Relaxed structures: BaBiO3

Biaxial strain was applied to BaBiO3 in the (001) plane. Positive strain is tensile. The atoms and the rest of the lattice relaxed, so that the only stress is the imposed one.

BaBiO3 (C2/m), relaxed in HSE12s:
{"group": "C2/m", "cell": {"a": 10.555, "b": 6.107, "c": 6.153, "beta": 125.27}, "sites": [["Ba", "4i", 0.2487, 0, 0.7419], ["Bi", "2a", 0, 0, 0], ["Bi", "2d", 0, 0.5, 0.5], ["O", "4i", 0.2372, 0.5, 0.8081], ["O", "8j", 0.0389, 0.2598, 0.3026]]}

BaBiO3 (C2/m), -2% biaxial strain in the (001) plane, relaxed in r2SCAN:
{"group": "C2/m", "cell": {"a": 10.43, "b": 6.028, "c": 6.244, "beta": 124.25}, "sites": [["Ba", "4i", 0.2456, 0, 0.7402], ["Bi", "2a", 0, 0, 0], ["Bi", "2d", 0, 0.5, 0.5], ["O", "4i", 0.238, 0.5, 0.8113], ["O", "8j", 0.0421, 0.2548, 0.3051]]}

BaBiO3 (C2/m), -2% biaxial strain in the (001) plane, relaxed in PBEsol:
{"group": "C2/m", "cell": {"a": 10.376, "b": 6.002, "c": 6.224, "beta": 124.17}, "sites": [["Ba", "4i", 0.2452, 0, 0.7379], ["Bi", "2a", 0, 0, 0], ["Bi", "2d", 0, 0.5, 0.5], ["O", "4i", 0.2386, 0.5, 0.8194], ["O", "8j", 0.0469, 0.2532, 0.3089]]}

BaBiO3 (C2/m), -2% biaxial strain in the (001) plane, relaxed in HSE12s:
{"group": "C2/m", "cell": {"a": 10.345, "b": 5.985, "c": 6.189, "beta": 124.18}, "sites": [["Ba", "4i", 0.2452, 0, 0.7391], ["Bi", "2a", 0, 0, 0], ["Bi", "2d", 0, 0.5, 0.5], ["O", "4i", 0.2359, 0.5, 0.8079], ["O", "8j", 0.0416, 0.2568, 0.3065]]}

BaBiO3 (C2/m), -1% biaxial strain in the (001) plane, relaxed in r2SCAN:
{"group": "C2/m", "cell": {"a": 10.537, "b": 6.09, "c": 6.224, "beta": 124.79}, "sites": [["Ba", "4i", 0.2472, 0, 0.7412], ["Bi", "2a", 0, 0, 0], ["Bi", "2d", 0, 0.5, 0.5], ["O", "4i", 0.2388, 0.5, 0.8112], ["O", "8j", 0.0408, 0.2563, 0.3031]]}

BaBiO3 (C2/m), -1% biaxial strain in the (001) plane, relaxed in PBEsol:
{"group": "C2/m", "cell": {"a": 10.482, "b": 6.063, "c": 6.202, "beta": 124.73}, "sites": [["Ba", "4i", 0.2469, 0, 0.7388], ["Bi", "2a", 0, 0, 0], ["Bi", "2d", 0, 0.5, 0.5], ["O", "4i", 0.2396, 0.5, 0.8197], ["O", "8j", 0.0458, 0.2547, 0.3071]]}

BaBiO3 (C2/m), -1% biaxial strain in the (001) plane, relaxed in HSE12s:
{"group": "C2/m", "cell": {"a": 10.451, "b": 6.046, "c": 6.17, "beta": 124.73}, "sites": [["Ba", "4i", 0.2469, 0, 0.7404], ["Bi", "2a", 0, 0, 0], ["Bi", "2d", 0, 0.5, 0.5], ["O", "4i", 0.2366, 0.5, 0.808], ["O", "8j", 0.0402, 0.2583, 0.3046]]}

BaBiO3 (C2/m), +1% biaxial strain in the (001) plane, relaxed in HSE12s:
{"group": "C2/m", "cell": {"a": 10.545, "b": 6.168, "c": 6.138, "beta": 124.93}, "sites": [["Ba", "4i", 0.2494, 0.5, 0.2424], ["Bi", "2a", 0, 0, 0], ["Bi", "2d", 0, 0.5, 0.5], ["O", "4i", 0.2377, 0.5, 0.6672], ["O", "8j", 0.0376, 0.2613, 0.7747]]}

BaBiO3 (C2/m), +2% biaxial strain in the (001) plane, relaxed in r2SCAN:
{"group": "C2/m", "cell": {"a": 10.552, "b": 6.274, "c": 6.179, "beta": 124.1}, "sites": [["Ba", "4i", 0.2475, 0.5, 0.2402], ["Bi", "2a", 0, 0, 0], ["Bi", "2d", 0, 0.5, 0.5], ["O", "4i", 0.2406, 0.5, 0.6693], ["O", "8j", 0.0371, 0.2607, 0.7772]]}

BaBiO3 (C2/m), +2% biaxial strain in the (001) plane, relaxed in PBEsol:
{"group": "C2/m", "cell": {"a": 10.51, "b": 6.247, "c": 6.154, "beta": 124.17}, "sites": [["Ba", "4i", 0.2474, 0.5, 0.2372], ["Bi", "2a", 0, 0, 0], ["Bi", "2d", 0, 0.5, 0.5], ["O", "4i", 0.2418, 0.5, 0.6624], ["O", "8j", 0.0429, 0.2592, 0.7839]]}

BaBiO3 (C2/m), +2% biaxial strain in the (001) plane, relaxed in HSE12s:
{"group": "C2/m", "cell": {"a": 10.473, "b": 6.229, "c": 6.126, "beta": 124.09}, "sites": [["Ba", "4i", 0.2474, 0.5, 0.2401], ["Bi", "2a", 0, 0, 0], ["Bi", "2d", 0, 0.5, 0.5], ["O", "4i", 0.2382, 0.5, 0.668], ["O", "8j", 0.0362, 0.2628, 0.7741]]}

BaBiO3 (C2/m), +2% biaxial strain in the (001) plane, other dimensions held, relaxed in r2SCAN:
{"group": "C2/m", "cell": {"a": 10.725, "b": 6.274, "c": 6.249, "beta": 124.9}, "sites": [["Ba", "4i", 0.2493, 0.5, 0.2421], ["Bi", "2a", 0, 0, 0], ["Bi", "2d", 0, 0.5, 0.5], ["O", "4i", 0.2397, 0.5, 0.6693], ["O", "8j", 0.0378, 0.2596, 0.7768]]}

BaBiO3 (C2/m), +2% biaxial strain in the (001) plane, other dimensions held, relaxed in PBEsol:
{"group": "C2/m", "cell": {"a": 10.689, "b": 6.247, "c": 6.226, "beta": 125.0}, "sites": [["Ba", "4i", 0.2495, 0.5, 0.2393], ["Bi", "2a", 0, 0, 0], ["Bi", "2d", 0, 0.5, 0.5], ["O", "4i", 0.2407, 0.5, 0.662], ["O", "8j", 0.0436, 0.258, 0.7835]]}

BaBiO3 (C2/m), +2% biaxial strain in the (001) plane, other dimensions held, relaxed in HSE12s:
{"group": "C2/m", "cell": {"a": 10.646, "b": 6.229, "c": 6.195, "beta": 124.89}, "sites": [["Ba", "4i", 0.2494, 0.5, 0.2421], ["Bi", "2a", 0, 0, 0], ["Bi", "2d", 0, 0.5, 0.5], ["O", "4i", 0.2373, 0.5, 0.6683], ["O", "8j", 0.0368, 0.2617, 0.7736]]}
